Relaxed structures: TaV2W3

Films of TaV2W3 with (010) faces were cut to different thicknesses. Each has the bulk's composition, and bare surfaces. Indices refer to the conventional cell of the ordered crystal (Cmmm). The in-plane lattice was held at the bulk's, and all atoms relaxed.

The (010) surface of TaV2W3 (Cmmm), 4.4 Å film, relaxed in LDA (VASP):
12
Lattice="12.8832 0 0 0 3.1008 0 0 0 15.2245" pbc="T T F"
W 6.442 0 6.504
Ta 0 1.55 6.496
W 2.295 0 6.623
W 10.589 0 6.623
V 4.458 1.55 6.642
V 8.425 1.55 6.642
V 4.458 0 8.583
V 8.425 0 8.583
W 2.295 1.55 8.601
W 10.589 1.55 8.601
Ta 0 0 8.728
W 6.442 1.55 8.72

The (010) surface of TaV2W3 (Cmmm), 6.7 Å film, relaxed in LDA (VASP):
18
Lattice="12.8832 0 0 0 3.1008 0 0 0 17.449" pbc="T T F"
Ta 0 1.55 6.416
W 6.442 0 6.546
W 2.297 0 6.557
W 10.586 0 6.557
V 4.372 1.55 6.641
V 8.511 1.55 6.641
Ta 0 0 8.725
V 4.358 0 8.725
V 8.526 0 8.725
W 2.247 1.55 8.725
W 6.442 1.55 8.725
W 10.636 1.55 8.725
V 4.372 1.55 10.808
V 8.511 1.55 10.808
W 2.297 0 10.892
W 6.442 0 10.903
W 10.586 0 10.892
Ta 0 1.55 11.033

The (010) surface of TaV2W3 (Cmmm), 8.9 Å film, relaxed in LDA (VASP):
24
Lattice="12.8832 0 0 0 3.1008 0 0 0 19.6736" pbc="T T F"
Ta 0 1.55 6.413
W 2.313 0 6.56
W 6.442 0 6.584
W 10.57 0 6.56
V 4.378 1.55 6.654
V 8.505 1.55 6.654
Ta 0 0 8.673
V 4.347 0 8.74
V 8.536 0 8.74
W 2.258 1.55 8.716
W 6.442 1.55 8.74
W 10.626 1.55 8.716
W 6.442 0 10.934
V 4.347 1.55 10.934
V 8.536 1.55 10.934
W 2.258 0 10.958
W 10.626 0 10.958
Ta 0 1.55 11.001
V 4.378 0 13.02
V 8.505 0 13.02
W 2.313 1.55 13.114
W 6.442 1.55 13.089
W 10.57 1.55 13.114
Ta 0 0 13.26
